Relaxed structures: TlAsTe2

In TlAsTe2, every Tl atom was replaced by Al, K or Rb. Each began in the structure of TlAsTe2, and the atoms and the lattice relaxed within its symmetry.

TlAsTe2 (R3m), relaxed in PBEsol (VASP):
{"group": "R3m", "cell": {"a": 4.149, "c": 23.863}, "sites": [["As", "3a", 0, 0, 0.8299], ["Te", "3a", 0, 0, 0.23], ["Te", "3a", 0, 0, 0.428], ["Tl", "3a", 0, 0, 0.9989]]}

KAsTe2 (R3m), relaxed in PBEsol (VASP):
{"group": "R3m", "cell": {"a": 4.212, "c": 24.526}, "sites": [["As", "3a", 0, 0, 0.83], ["K", "3a", 0, 0, 0.9967], ["Te", "3a", 0, 0, 0.2275], ["Te", "3a", 0, 0, 0.4325]]}

RbAsTe2 (R3m), relaxed in PBEsol (VASP):
{"group": "R3m", "cell": {"a": 4.241, "c": 25.279}, "sites": [["As", "3a", 0, 0, 0.17], ["Rb", "3a", 0, 0, 0.0033], ["Te", "3a", 0, 0, 0.565], ["Te", "3a", 0, 0, 0.7749]]}

AlAsTe2 (R3m), held on the lattice of TlAsTe2, relaxed in PBEsol (VASP):
{"group": "R3m", "cell": {"a": 4.149, "c": 23.854}, "sites": [["Al", "3a", 0, 0, 0.9875], ["As", "3a", 0, 0, 0.1682], ["Te", "3a", 0, 0, 0.5875], ["Te", "3a", 0, 0, 0.77]]}
